Relaxed structures: BaAl4

Films of BaAl4 with (100) faces were cut to different thicknesses. Each has the bulk's composition, and bare surfaces. The in-plane lattice was held at the bulk's, and all atoms relaxed.

The (100) surface of BaAl4 (I4/mmm), 6.8 Å film, relaxed in PBEsol:
15
Lattice="11.2218 0 0 0 4.5193 0 0 0 17.5193" pbc="T T F"
Al 1.358 2.26 6.38
Ba 5.611 2.26 6.363
Al 9.864 2.26 6.38
Al 2.753 0 6.584
Al 8.469 0 6.584
Ba 0 0 8.76
Al 4.283 0 8.76
Al 6.938 0 8.76
Al 2.685 2.26 8.76
Al 8.537 2.26 8.76
Al 2.753 0 10.935
Al 8.469 0 10.935
Al 1.358 2.26 11.14
Al 9.864 2.26 11.14
Ba 5.611 2.26 11.156

The (100) surface of BaAl4 (I4/mmm), 9.0 Å film, relaxed in PBEsol:
20
Lattice="11.2218 0 0 0 4.5193 0 0 0 19.7789" pbc="T T F"
Al 1.34 2.26 6.418
Ba 5.611 2.26 6.392
Al 9.882 2.26 6.418
Al 2.726 0 6.608
Al 8.496 0 6.608
Al 4.291 0 8.737
Al 6.931 0 8.737
Al 2.768 2.26 8.735
Al 8.454 2.26 8.735
Ba 0 0 8.781
Al 2.843 0 11.044
Al 8.379 0 11.044
Al 1.32 2.26 11.042
Ba 5.611 2.26 10.998
Al 9.902 2.26 11.042
Al 2.885 2.26 13.171
Al 8.337 2.26 13.171
Ba 0 0 13.387
Al 4.271 0 13.361
Al 6.951 0 13.361

The (100) surface of BaAl4 (I4/mmm), 11.3 Å film, relaxed in PBEsol:
25
Lattice="11.2218 0 0 0 4.5193 0 0 0 22.0386" pbc="T T F"
Al 1.353 2.26 6.416
Ba 5.611 2.26 6.404
Al 9.869 2.26 6.416
Al 2.736 0 6.597
Al 8.486 0 6.597
Al 4.291 0 8.729
Al 6.931 0 8.729
Al 2.769 2.26 8.732
Al 8.453 2.26 8.732
Ba 0 0 8.761
Al 2.811 0 11.019
Al 8.411 0 11.019
Al 1.342 2.26 11.019
Ba 5.611 2.26 11.019
Al 9.88 2.26 11.019
Ba 0 0 13.278
Al 4.291 0 13.31
Al 6.931 0 13.31
Al 2.769 2.26 13.306
Al 8.453 2.26 13.306
Al 2.736 0 15.441
Al 8.486 0 15.441
Al 1.353 2.26 15.623
Ba 5.611 2.26 15.634
Al 9.869 2.26 15.623

The (100) surface of BaAl4 (I4/mmm), 13.6 Å film, relaxed in PBEsol:
30
Lattice="11.2218 0 0 0 4.5193 0 0 0 24.2982" pbc="T T F"
Al 1.346 2.26 6.428
Ba 5.611 2.26 6.406
Al 9.876 2.26 6.428
Al 2.748 0 6.6
Al 8.474 0 6.6
Al 4.293 0 8.728
Al 6.929 0 8.728
Al 2.765 2.26 8.734
Al 8.457 2.26 8.734
Ba 0 0 8.776
Al 2.814 0 11.02
Al 8.408 0 11.02
Al 1.33 2.26 11.019
Ba 5.611 2.26 11.009
Al 9.892 2.26 11.019
Ba 0 0 13.289
Al 4.281 0 13.279
Al 6.941 0 13.279
Al 2.797 2.26 13.278
Al 8.425 2.26 13.278
Ba 5.611 2.26 15.523
Al 2.846 0 15.565
Al 8.376 0 15.565
Al 1.318 2.26 15.57
Al 9.903 2.26 15.57
Al 2.863 2.26 17.698
Al 8.359 2.26 17.698
Ba 0 0 17.892
Al 4.265 0 17.87
Al 6.957 0 17.87
